Relaxed structures: SrSi2

The amount of Ge in SrSi2 was varied, by putting it in place of one Si atom in cells of 24 and 12 atoms. In each cell the atoms and the lattice relaxed.

SrSi2 (P4132), relaxed in AM05 (VASP):
{"group": "P4_132", "cell": {"a": 6.493}, "sites": [["Si", "8c", 0.0777, 0.0777, 0.0777], ["Sr", "4a", 0.125, 0.625, 0.875]]}

Ge substituting for Si in SrSi2 (P4132), 6.25% Ge, relaxed in r2SCAN (VASP):
{"group": "R3", "cell": {"a": 9.279, "c": 22.676}, "sites": [["Ge", "3a", 0, 0, 0.3374], ["Si", "3a", 0, 0, 0.0394], ["Si", "3a", 0, 0, 0.5385], ["Si", "3a", 0, 0, 0.836], ["Si", "9b", 0.0455, 0.4433, 0.9864], ["Si", "9b", 0.0523, 0.4482, 0.4868], ["Si", "9b", 0.1147, 0.387, 0.2206], ["Si", "9b", 0.1157, 0.3866, 0.7214], ["Sr", "3a", 0, 0, 0.188], ["Sr", "3a", 0, 0, 0.6881], ["Sr", "9b", 0.0002, 0.7498, 0.9379], ["Sr", "9b", 0.0011, 0.7498, 0.4378]]}

Ge substituting for Si in SrSi2 (P4132), 6.25% Ge, relaxed in PBEsol (Quantum ESPRESSO):
{"group": "R3", "cell": {"a": 9.203, "c": 22.495}, "sites": [["Ge", "3a", 0, 0, 0.662], ["Si", "3a", 0, 0, 0.1632], ["Si", "3a", 0, 0, 0.4622], ["Si", "3a", 0, 0, 0.9613], ["Si", "9b", 0.0522, 0.4497, 0.6121], ["Si", "9b", 0.0526, 0.449, 0.113], ["Si", "9b", 0.1111, 0.378, 0.3467], ["Si", "9b", 0.116, 0.3847, 0.8463], ["Sr", "3a", 0, 0, 0.3118], ["Sr", "3a", 0, 0, 0.8123], ["Sr", "9b", 0.0001, 0.7498, 0.0621], ["Sr", "9b", 0.0832, 0.668, 0.2288]]}

Ge substituting for Si in SrSi2 (P4132), 6.25% Ge, relaxed in AM05 (VASP):
{"group": "R3", "cell": {"a": 9.212, "c": 22.523}, "sites": [["Ge", "3a", 0, 0, 0.6623], ["Si", "3a", 0, 0, 0.1635], ["Si", "3a", 0, 0, 0.462], ["Si", "3a", 0, 0, 0.961], ["Si", "9b", 0.0526, 0.4493, 0.612], ["Si", "9b", 0.053, 0.4486, 0.1129], ["Si", "9b", 0.1108, 0.3783, 0.3469], ["Si", "9b", 0.1156, 0.385, 0.8464], ["Sr", "3a", 0, 0, 0.3117], ["Sr", "3a", 0, 0, 0.8124], ["Sr", "9b", 0.0002, 0.7498, 0.0621], ["Sr", "9b", 0.0832, 0.6682, 0.2287]]}

Ge substituting for Si in SrSi2 (P4132), 12.5% Ge, relaxed in r2SCAN (VASP):
{"group": "R3", "cell": {"a": 9.3, "c": 11.337}, "sites": [["Ge", "3a", 0, 0, 0.6744], ["Si", "3a", 0, 0, 0.078], ["Si", "9b", 0.0545, 0.6055, 0.7749], ["Si", "9b", 0.1104, 0.7314, 0.3059], ["Sr", "3a", 0, 0, 0.3768], ["Sr", "9b", 0.0829, 0.4151, 0.5427]]}

Ge substituting for Si in SrSi2 (P4132), 12.5% Ge, relaxed in PBEsol (Quantum ESPRESSO):
{"group": "R3", "cell": {"a": 9.221, "c": 11.249}, "sites": [["Ge", "3a", 0, 0, 0.6763], ["Si", "3a", 0, 0, 0.0761], ["Si", "9b", 0.0536, 0.6039, 0.7744], ["Si", "9b", 0.1116, 0.7333, 0.3063], ["Sr", "3a", 0, 0, 0.3766], ["Sr", "9b", 0.0828, 0.4148, 0.543]]}

Ge substituting for Si in SrSi2 (P4132), 12.5% Ge, relaxed in AM05 (VASP):
{"group": "R3", "cell": {"a": 9.23, "c": 11.264}, "sites": [["Ge", "3a", 0, 0, 0.6757], ["Si", "3a", 0, 0, 0.0766], ["Si", "9b", 0.054, 0.6047, 0.7746], ["Si", "9b", 0.1113, 0.7326, 0.3061], ["Sr", "3a", 0, 0, 0.3764], ["Sr", "9b", 0.0828, 0.4148, 0.5431]]}
